La3Mn5SnO14 (P321)

The starting structure is that of La3Ga5SnO14 (P321), with Ga replaced by Mn.

VASP relaxed the atoms and the lattice in PBE+U, with PBE PAW potentials (O, Mn_pv, Sn_d, La), a 520 eV cutoff, Gaussian smearing of 0.05 eV, U = 3.9 eV on Mn d and 3×3×4 k-points along the computed cell's own vectors. r2SCAN was run once at that geometry, with no U, from the same starting spins. The spins are collinear and spin–orbit coupling is left out, so no moment has an orbital part. An atom's moment is the part within a sphere round it, so the atoms' moments needn't add up to the cell's. In a test, such moments on V to Ni lay typically 0.2 to 0.4 μB from measured ordered moments. In a test, a search of spin orders like the one below ended with antiparallel spins for three in four known antiferromagnets, and with parallel ones for seven in eight ferromagnets.

Computing times, on virtual CPUs of a shared Intel Xeon server
Method | k-points | Work | Runs | Total CPU time
PBE+U (VASP) | 3×3×4 | 1 cell of 23 atoms, relaxed | 7 | 4.2 h
r2SCAN (VASP) | 3×3×4 | 1 cell of 23 atoms, fixed geometry | 1 | 58 min
A total includes any relaxation, mostly from another method's geometry, and further runs for band edges, spin states, other properties or references, whose cells and meshes can differ.

A machine-learned potential finds that the relaxed structure, once disturbed, distorts and gains about 49 meV per atom or more. In a metal, r2SCAN tends to overstate moments. The PBE+U formation energy is against the pure elements, each relaxed by the same method but with no U on Mn. It includes the fitted corrections of Wang et al. (2021) that the Materials Project uses: −0.687 eV for each O and −1.668 eV for each Mn. In a test on known compounds, such values lay typically 0.05 eV per atom from measured enthalpies, and over 0.18 in one case of ten. It doesn't show whether the crystal is stable against other compounds.

The crystal is trigonal (P321). Its 23-atom cell in extended XYZ format, in Å:
23
Lattice="8.2932 0 0 -4.1466 7.1821 0 0 0 5.4351" pbc="T T T"
O -0.322 1.652 4.185
O 2.877 6.077 4.185
O -2.555 6.635 4.185
O 3.824 5.53 1.251
O 7.023 1.105 1.251
O 1.592 0.547 1.251
O 0.664 3.317 1.64
O 0.943 6.099 1.64
O -1.606 4.949 1.64
O 0 4.788 4.446
O 4.147 2.394 0.989
O 2.54 2.233 3.795
O 5.089 1.083 3.795
O 4.81 3.866 3.795
Mn 4.147 2.394 2.87
Mn 0 4.788 2.565
Mn 0.948 1.642 2.718
Mn -3.198 5.54 2.718
Mn 6.397 0 2.718
Sn 0 0 0
La 2.35 4.071 0
La -1.796 3.111 0
La 3.592 0 0

Spin moments in μB, in the same order of atoms:
PBE+U: −0.03 −0.03 −0.03 −0.03 −0.03 −0.03 −0.09 −0.09 −0.09 −0.03 −0.03 −0.09 −0.09 −0.09 3.64 3.64 4.17 4.17 4.17 0.03 0.04 0.04 0.04
r2SCAN: 0.02 0.02 0.02 0.02 0.02 0.02 0.00 0.00 0.00 0.04 0.04 0.00 0.00 0.00 3.36 3.36 3.98 3.98 3.98 0.03 0.05 0.05 0.05

Net spin moment of the 23-atom cell: PBE+U gives 20.00 μB, r2SCAN gives 19.99 μB
Formation energy: PBE+U gives −2.511 eV/atom
Volume: PBE+U gives 14.08 Å³ per atom

In PBE+U the state given has parallel spins, and no gap or one of under 0.1 eV. Its spins started with sizes of 5 μB on Mn. The crystal was first relaxed from a start with parallel spins, and two other patterns of signs were then tried at that geometry. The first state is the one given. The nearest other had antiparallel spins that don't cancel, with a net moment of 2.34 μB for this cell, and lay 107 meV per atom of Mn above it. An order that wasn't tried may lie lower. The relaxation kept the symmetry of the atoms and their starting spins. Any distortions of under 0.02 Å were then averaged out.